Relaxed structures: CaNi4Au8

One point defect at a time was put into CaNi4Au8: Ca-on-Ni antisite; Au interstitial. The perfect cell has 26 atoms. Its lattice was held, and the atoms relaxed.

CaNi4Au8 (C2/m), relaxed in r2SCAN:
{"group": "C2/m", "cell": {"a": 10.395, "b": 8.975, "c": 5.245, "beta": 120.3}, "sites": [["Au", "4g", 0, 0.3311, 0], ["Au", "4h", 0, 0.2225, 0.5], ["Au", "4i", 0.1689, 0.5, 0.6689], ["Au", "4i", 0.2225, 0, 0.7224], ["Ca", "2a", 0, 0, 0], ["Ni", "4e", 0.25, 0.25, 0], ["Ni", "4f", 0.25, 0.25, 0.5]]}

CaNi4Au8 (C2/m), relaxed in PBEsol:
{"group": "C2/m", "cell": {"a": 10.314, "b": 8.924, "c": 5.171, "beta": 120.09}, "sites": [["Au", "4g", 0, 0.3355, 0], ["Au", "4h", 0, 0.2212, 0.5], ["Au", "4i", 0.1644, 0.5, 0.6644], ["Au", "4i", 0.2212, 0, 0.7213], ["Ca", "2a", 0, 0, 0], ["Ni", "4e", 0.25, 0.25, 0], ["Ni", "4f", 0.25, 0.25, 0.5]]}

A neutral Ca-on-Ni antisite in CaNi4Au8 (C2/m), 26-atom cell, relaxed in r2SCAN:
26
Lattice="-4.4877 4.4877 2.6223 4.4877 4.4877 2.6223 4.4877 4.4877 -7.8668" pbc="T T T"
Au 2.524 4.459 -5.25
Au 5.911 9.054 -5.158
Au 4.427 6.405 -5.146
Ni 2.244 2.244 -3.933
Ni 2.215 6.774 -3.932
Au 1.51 4.513 -2.661
Ca 4.488 4.488 -2.622
Au -0.015 6.956 -2.619
Au 4.469 7.483 -2.598
Au 4.57 10.41 -2.561
Au 1.959 8.913 -2.54
Ni 2.29 2.297 -1.417
Ni 2.244 6.732 -1.311
Ni 2.197 11.166 -1.206
Au -0.083 3.053 -0.061
Au 2.529 4.55 -0.082
Ca 0 0 0
Au 0.019 5.98 -0.024
Au 4.503 6.507 -0.003
Au 2.978 8.95 0.039
Ni -2.244 2.244 1.311
Ca 2.244 2.244 1.311
Ni 2.273 6.69 1.31
Au -1.423 4.41 2.536
Au 0.06 7.058 2.523
Au 1.963 9.004 2.628

A neutral Ca-on-Ni antisite in CaNi4Au8 (C2/m), 26-atom cell, relaxed in PBEsol:
26
Lattice="-4.4622 4.4622 2.5855 4.4622 4.4622 2.5855 4.4622 4.4622 -7.7564" pbc="T T T"
Au 2.514 4.433 -5.179
Au 4.405 6.365 -5.084
Au 5.857 9.001 -5.098
Ni 2.231 2.231 -3.878
Ni 2.201 6.722 -3.881
Au 1.466 4.484 -2.619
Ca 4.462 4.462 -2.585
Au -0.014 6.928 -2.588
Au 4.445 7.463 -2.565
Au 1.947 8.862 -2.516
Au 4.538 10.319 -2.535
Ni 2.278 2.287 -1.392
Ni 2.231 6.693 -1.293
Ni 2.184 11.1 -1.194
Au 2.515 4.524 -0.07
Ca 0 0 0
Au -0.076 3.068 -0.05
Au 0.017 5.924 -0.021
Au 4.477 6.459 0.002
Au 2.996 8.903 0.034
Ni -2.231 2.231 1.293
Ca 2.231 2.231 1.293
Ni 2.261 6.665 1.296
Au -1.395 4.386 2.513
Au 0.057 7.022 2.499
Au 1.948 8.954 2.594
